CaTiSeO6 (P-31m)

CaTiSeO6 was built from CaGeSeO6 (P312) by replacing Ge by Ti, then rearranging the Ti and Se atoms into a pattern of space group P-31m.

Structure relaxed by r2SCAN in the program VASP. Relaxed separately: PBEsol (Quantum ESPRESSO).

Computing times, on virtual CPUs of a shared Intel Xeon server
Method | k-points | One run
r2SCAN (VASP) | 7×7×3 | not given
r2SCAN (GPAW) | 7×7×3 | 50 min on 8 CPUs
PBEsol (Quantum ESPRESSO) | 7×7×3 | not given
LAK (VASP) | 7×7×3 | not given
MGGAC (VASP) | 7×7×3 | not given
One run is the wall time to compute the 18-atom cell from scratch, at fixed geometry with those k-points, plus any analysis of its bands, orbitals and charges, which differs between methods.

A machine-learned potential finds that this structure, once disturbed, distorts and gains at least 28 meV per atom. r2SCAN often misses the gap of magnetic compounds like this one. The density of states is a broadened average over interpolated bands, and can be 20% or more from the value at the Fermi level itself. The spins were started parallel, and another order may lie lower.

The crystal is trigonal (P-31m). Its primitive cell in extended XYZ format, in Å:
18
Lattice="5.0804 0 0 -2.5402 4.3997 0 0 0 10.1749" pbc="T T T"
O 1.894 0.093 3.643
O 1.934 0.093 8.656
O -0.947 1.733 3.643
O -0.967 1.768 8.656
O 1.593 2.853 3.643
O 1.573 2.818 8.656
O -1.593 2.853 1.445
O -1.573 2.818 6.607
O 3.186 0.093 1.445
O 3.146 0.093 6.607
O 0.947 1.733 1.445
O 0.967 1.768 6.607
Ca 0 0.093 0.263
Ca 0 0.093 4.825
Ti 0 3.026 2.544
Ti 2.54 1.56 2.544
Se 0 3.026 7.631
Se 2.54 1.56 7.631

At 0 K, the machine-learned potential SevenNet-0 finds it unstable, with imaginary vibration in a supercell of 72 atoms (down to 26i cm⁻¹). In r2SCAN another ordering, of space group P-31c, lies 263 meV/atom lower.

Formation energy (eV/atom): r2SCAN gives −1.988, PBEsol gives −1.920
Spin moment per atom (μB): r2SCAN gives 0.06, PBEsol gives 0.06
Volume per atom (Å³): r2SCAN gives 12.64, PBEsol gives 12.54
Density of states within 0.4 eV of E_F (states/eV per atom): r2SCAN gives 0.42, PBEsol gives 0.51

It has no band gap in r2SCAN, and the states at the Fermi level are mainly O p. The hybrid HSE06 in the program VASP has no result, as it failed a test of convergence.